Relaxed structures: CrPt5

Films of CrPt5 were cut with (110) or (101) faces. Each has the bulk's composition, and bare surfaces. Indices refer to the conventional cell of the ordered crystal (P4/mmm). On the cubic axes of the simpler crystal in which Cr and Pt aren't told apart, (110) is of the type {100} and (101) is of the type {331}. The in-plane lattice was held at the bulk's, and all atoms relaxed.

The (110) surface of CrPt5 (P4/mmm), 7.7 Å film, spin-polarized, relaxed in r2SCAN:
24
Lattice="11.7508 0 0 0 3.9152 0 0 0 18.7441" pbc="T T F"
Cr 0 1.958 6.21
Pt 1.909 0 6.543
Pt 5.875 0 6.515
Pt 9.842 0 6.543
Pt 3.907 1.958 6.526
Pt 7.844 1.958 6.526
Cr 0 0 8.317
Pt 3.857 0 8.432
Pt 7.894 0 8.432
Pt 1.743 1.958 8.396
Pt 5.875 1.958 8.419
Pt 10.007 1.958 8.396
Pt 1.743 0 10.348
Pt 5.875 0 10.325
Pt 10.007 0 10.348
Pt 3.857 1.958 10.312
Pt 7.894 1.958 10.312
Cr 0 1.958 10.427
Pt 3.907 0 12.218
Pt 7.844 0 12.218
Pt 1.909 1.958 12.201
Pt 5.875 1.958 12.229
Pt 9.842 1.958 12.201
Cr 0 0 12.534

The (101) surface of CrPt5 (P4/mmm), 10.6 Å film, spin-polarized, relaxed in r2SCAN:
24
Lattice="12.0723 0 0 0 2.7684 0 0 0 22.7655" pbc="T T F"
Pt 1.533 1.384 6.535
Pt 7.596 0 6.684
Cr 11.533 0 7.207
Pt 5.413 1.384 7.351
Pt 9.505 1.384 8.128
Pt 3.248 0 8.172
Pt 0.88 1.384 9.143
Pt 7.159 0 9.265
Cr 10.858 0 9.974
Pt 4.828 1.384 10.044
Pt 2.561 0 10.927
Pt 8.864 1.384 10.989
Pt 6.48 0 11.839
Pt 0.177 1.384 11.777
Pt 4.213 1.384 12.721
Cr 10.256 0 12.792
Pt 1.882 0 13.501
Pt 8.161 1.384 13.622
Pt 5.793 0 14.593
Pt 11.608 1.384 14.637
Pt 3.628 1.384 15.415
Cr 9.581 0 15.559
Pt 1.445 0 16.081
Pt 7.508 1.384 16.23

The (101) surface of CrPt5 (P4/mmm), 10.6 Å film, spin-polarized, relaxed in PBEsol (doubtful):
24
Lattice="12.0841 0 0 0 2.7078 0 0 0 22.7655" pbc="T T F"
Pt 1.383 1.354 6.601
Pt 7.629 0 6.722
Pt 5.418 1.354 7.365
Cr 11.565 0 7.61
Pt 3.215 0 8.134
Pt 9.529 1.354 8.189
Pt 0.875 1.354 9.238
Pt 7.135 0 9.281
Cr 10.875 0 9.984
Pt 4.806 1.354 10.03
Pt 2.58 0 10.931
Pt 8.898 1.354 10.955
Pt 6.47 0 11.835
Pt 0.152 1.354 11.811
Pt 4.244 1.354 12.736
Cr 10.259 0 12.781
Pt 1.914 0 13.485
Pt 8.175 1.354 13.527
Pt 5.834 0 14.632
Pt 11.605 1.354 14.576
Cr 9.569 0 15.156
Pt 3.632 1.354 15.4
Pt 1.421 0 16.043
Pt 7.666 1.354 16.165
